Relaxed structures: Pd2Cu2InSn

In Pd2Cu2InSn, every Pd atom was replaced by Ni, Ag, Pt or Au. Each began in the structure of Pd2Cu2InSn, and the atoms and the lattice relaxed within its symmetry.

Pd2Cu2InSn (I4mm), relaxed in vdW-DF2 (VASP):
{"group": "I4mm", "cell": {"a": 3.933, "c": 15.003}, "sites": [["Cu", "4b", 0, 0.5, 0.0016], ["In", "2a", 0, 0, 0.6704], ["Pd", "2a", 0, 0, 0.1268], ["Pd", "2a", 0, 0, 0.8763], ["Sn", "2a", 0, 0, 0.3233]]}

Pd2Cu2InSn (I4mm), relaxed in HISS (our DFT code):
{"group": "I4mm", "cell": {"a": 3.771, "c": 14.053}, "sites": [["Cu", "4b", 0, 0.5, 0.0013], ["In", "2a", 0, 0, 0.6651], ["Pd", "2a", 0, 0, 0.134], ["Pd", "2a", 0, 0, 0.87], ["Sn", "2a", 0, 0, 0.3282]]}

Pd2Cu2InSn (I4mm), relaxed in LDA (SIESTA):
{"group": "I4mm", "cell": {"a": 3.725, "c": 13.732}, "sites": [["Cu", "4b", 0, 0.5, 0.001], ["In", "2a", 0, 0, 0.6701], ["Pd", "2a", 0, 0, 0.1275], ["Pd", "2a", 0, 0, 0.8745], ["Sn", "2a", 0, 0, 0.326]]}

Ni2Cu2InSn (I4mm), relaxed in PBEsol (our DFT code):
{"group": "I4mm", "cell": {"a": 3.628, "c": 13.144}, "sites": [["Cu", "4b", 0, 0.5, 0.0008], ["In", "2a", 0, 0, 0.6692], ["Ni", "2a", 0, 0, 0.128], ["Ni", "2a", 0, 0, 0.8738], ["Sn", "2a", 0, 0, 0.3274]]}

Ni2Cu2InSn (I4mm), relaxed in vdW-DF2 (VASP):
{"group": "I4mm", "cell": {"a": 3.813, "c": 13.933}, "sites": [["Cu", "4b", 0, 0.5, 0.0011], ["In", "2a", 0, 0, 0.6685], ["Ni", "2a", 0, 0, 0.1275], ["Ni", "2a", 0, 0, 0.8752], ["Sn", "2a", 0, 0, 0.3266]]}

Ni2Cu2InSn (I4mm), relaxed in HSE06 (our DFT code):
{"group": "I4mm", "cell": {"a": 3.624, "c": 13.479}, "sites": [["Cu", "4b", 0, 0.5, 0.0009], ["In", "2a", 0, 0, 0.6674], ["Ni", "2a", 0, 0, 0.1326], ["Ni", "2a", 0, 0, 0.8711], ["Sn", "2a", 0, 0, 0.3272]]}

Ni2Cu2InSn (I4mm), relaxed in LDA (SIESTA):
{"group": "I4mm", "cell": {"a": 3.582, "c": 13.133}, "sites": [["Cu", "4b", 0, 0.5, 0.0008], ["In", "2a", 0, 0, 0.671], ["Ni", "2a", 0, 0, 0.1264], ["Ni", "2a", 0, 0, 0.8754], ["Sn", "2a", 0, 0, 0.3257]]}

Ag2Cu2InSn (I4mm), relaxed in PBEsol (our DFT code):
{"group": "I4mm", "cell": {"a": 4.057, "c": 12.849}, "sites": [["Ag", "2a", 0, 0, 0.1326], ["Ag", "2a", 0, 0, 0.8683], ["Cu", "4b", 0, 0.5, 0.4996], ["In", "2a", 0, 0, 0.6512], ["Sn", "2a", 0, 0, 0.3488]]}

Ag2Cu2InSn (I4mm), relaxed in vdW-DF2 (VASP):
{"group": "I4mm", "cell": {"a": 4.434, "c": 13.21}, "sites": [["Ag", "2a", 0, 0, 0.1293], ["Ag", "2a", 0, 0, 0.8711], ["Cu", "4b", 0, 0.5, 0.4987], ["In", "2a", 0, 0, 0.6473], ["Sn", "2a", 0, 0, 0.3548]]}

Ag2Cu2InSn (I4mm), relaxed in HSE06 (our DFT code):
{"group": "I4mm", "cell": {"a": 4.101, "c": 13.189}, "sites": [["Ag", "2a", 0, 0, 0.1366], ["Ag", "2a", 0, 0, 0.8662], ["Cu", "4b", 0, 0.5, 0.4996], ["In", "2a", 0, 0, 0.648], ["Sn", "2a", 0, 0, 0.35]]}

Ag2Cu2InSn (I4mm), relaxed in LDA (SIESTA):
{"group": "I4mm", "cell": {"a": 4.017, "c": 12.803}, "sites": [["Ag", "2a", 0, 0, 0.1305], ["Ag", "2a", 0, 0, 0.8703], ["Cu", "4b", 0, 0.5, 0.4998], ["In", "2a", 0, 0, 0.6535], ["Sn", "2a", 0, 0, 0.3461]]}

Pt2Cu2InSn (I4mm), relaxed in PBEsol (our DFT code):
{"group": "I4mm", "cell": {"a": 3.75, "c": 14.056}, "sites": [["Cu", "4b", 0, 0.5, 0.0014], ["In", "2a", 0, 0, 0.6741], ["Pt", "2a", 0, 0, 0.1271], ["Pt", "2a", 0, 0, 0.8745], ["Sn", "2a", 0, 0, 0.3216]]}

Pt2Cu2InSn (I4mm), relaxed in vdW-DF2 (VASP):
{"group": "I4mm", "cell": {"a": 3.931, "c": 15.007}, "sites": [["Cu", "4b", 0, 0.5, 0.0017], ["In", "2a", 0, 0, 0.6742], ["Pt", "2a", 0, 0, 0.127], ["Pt", "2a", 0, 0, 0.8753], ["Sn", "2a", 0, 0, 0.3201]]}

Pt2Cu2InSn (I4mm), relaxed in HSE06 (our DFT code):
{"group": "I4mm", "cell": {"a": 3.759, "c": 14.276}, "sites": [["Cu", "4b", 0, 0.5, 0.0015], ["In", "2a", 0, 0, 0.6745], ["Pt", "2a", 0, 0, 0.1288], ["Pt", "2a", 0, 0, 0.8735], ["Sn", "2a", 0, 0, 0.3202]]}

Pt2Cu2InSn (I4mm), relaxed in LDA (SIESTA):
{"group": "I4mm", "cell": {"a": 3.727, "c": 13.939}, "sites": [["Cu", "4b", 0, 0.5, 0.0013], ["In", "2a", 0, 0, 0.6746], ["Pt", "2a", 0, 0, 0.1255], ["Pt", "2a", 0, 0, 0.876], ["Sn", "2a", 0, 0, 0.3214]]}

Au2Cu2InSn (I4mm), relaxed in r2SCAN (our DFT code):
{"group": "I4mm", "cell": {"a": 4.036, "c": 13.164}, "sites": [["Au", "2a", 0, 0, 0.131], ["Au", "2a", 0, 0, 0.8693], ["Cu", "4b", 0, 0.5, 0.0003], ["In", "2a", 0, 0, 0.6585], ["Sn", "2a", 0, 0, 0.3406]]}

Au2Cu2InSn (I4mm), relaxed in PBEsol (our DFT code):
{"group": "I4mm", "cell": {"a": 4.004, "c": 13.122}, "sites": [["Au", "2a", 0, 0, 0.1303], ["Au", "2a", 0, 0, 0.8699], ["Cu", "4b", 0, 0.5, 0.0004], ["In", "2a", 0, 0, 0.6594], ["Sn", "2a", 0, 0, 0.3396]]}

Au2Cu2InSn (I4mm), relaxed in vdW-DF2 (VASP):
{"group": "I4mm", "cell": {"a": 4.306, "c": 13.811}, "sites": [["Au", "2a", 0, 0, 0.1285], ["Au", "2a", 0, 0, 0.8708], ["Cu", "4b", 0, 0.5, 0.0005], ["In", "2a", 0, 0, 0.659], ["Sn", "2a", 0, 0, 0.3408]]}

Au2Cu2InSn (I4mm), relaxed in HISS (our DFT code):
{"group": "I4mm", "cell": {"a": 4.003, "c": 13.441}, "sites": [["Au", "2a", 0, 0, 0.1313], ["Au", "2a", 0, 0, 0.8698], ["Cu", "4b", 0, 0.5, 0.0005], ["In", "2a", 0, 0, 0.6622], ["Sn", "2a", 0, 0, 0.3355]]}

Au2Cu2InSn (I4mm), relaxed in HSE06 (our DFT code):
{"group": "I4mm", "cell": {"a": 4.014, "c": 13.487}, "sites": [["Au", "2a", 0, 0, 0.1306], ["Au", "2a", 0, 0, 0.8704], ["Cu", "4b", 0, 0.5, 0.0006], ["In", "2a", 0, 0, 0.6626], ["Sn", "2a", 0, 0, 0.3352]]}

Au2Cu2InSn (I4mm), relaxed in LDA (SIESTA):
{"group": "I4mm", "cell": {"a": 3.974, "c": 13.056}, "sites": [["Au", "2a", 0, 0, 0.1286], ["Au", "2a", 0, 0, 0.8714], ["Cu", "4b", 0, 0.5, 0.0004], ["In", "2a", 0, 0, 0.6607], ["Sn", "2a", 0, 0, 0.3385]]}

Ag2Cu2InSn (I4mm), held on the lattice of Pd2Cu2InSn, relaxed in r2SCAN (our DFT code):
{"group": "I4mm", "cell": {"a": 3.796, "c": 13.83}, "sites": [["Ag", "2a", 0, 0, 0.1283], ["Ag", "2a", 0, 0, 0.872], ["Cu", "4b", 0, 0.5, 0.0005], ["In", "2a", 0, 0, 0.6664], ["Sn", "2a", 0, 0, 0.3324]]}

Ag2Cu2InSn (I4mm), held on the lattice of Pd2Cu2InSn, relaxed in PBEsol (our DFT code):
{"group": "I4mm", "cell": {"a": 3.761, "c": 13.831}, "sites": [["Ag", "2a", 0, 0, 0.1267], ["Ag", "2a", 0, 0, 0.8737], ["Cu", "4b", 0, 0.5, 0.0006], ["In", "2a", 0, 0, 0.6696], ["Sn", "2a", 0, 0, 0.3287]]}

Ag2Cu2InSn (I4mm), held on the lattice of Pd2Cu2InSn, relaxed in vdW-DF2 (VASP):
{"group": "I4mm", "cell": {"a": 3.932, "c": 15.021}, "sites": [["Ag", "2a", 0, 0, 0.1228], ["Ag", "2a", 0, 0, 0.8778], ["Cu", "4b", 0, 0.5, 0.0008], ["In", "2a", 0, 0, 0.6751], ["Sn", "2a", 0, 0, 0.3227]]}

Ag2Cu2InSn (I4mm), held on the lattice of Pd2Cu2InSn, relaxed in HSE06 (our DFT code):
{"group": "I4mm", "cell": {"a": 3.778, "c": 14.102}, "sites": [["Ag", "2a", 0, 0, 0.1261], ["Ag", "2a", 0, 0, 0.8748], ["Cu", "4b", 0, 0.5, 0.0007], ["In", "2a", 0, 0, 0.6728], ["Sn", "2a", 0, 0, 0.3249]]}

Ag2Cu2InSn (I4mm), held on the lattice of Pd2Cu2InSn, relaxed in LDA (SIESTA):
{"group": "I4mm", "cell": {"a": 3.725, "c": 13.732}, "sites": [["Ag", "2a", 0, 0, 0.1255], ["Ag", "2a", 0, 0, 0.875], ["Cu", "4b", 0, 0.5, 0.0006], ["In", "2a", 0, 0, 0.671], ["Sn", "2a", 0, 0, 0.3274]]}
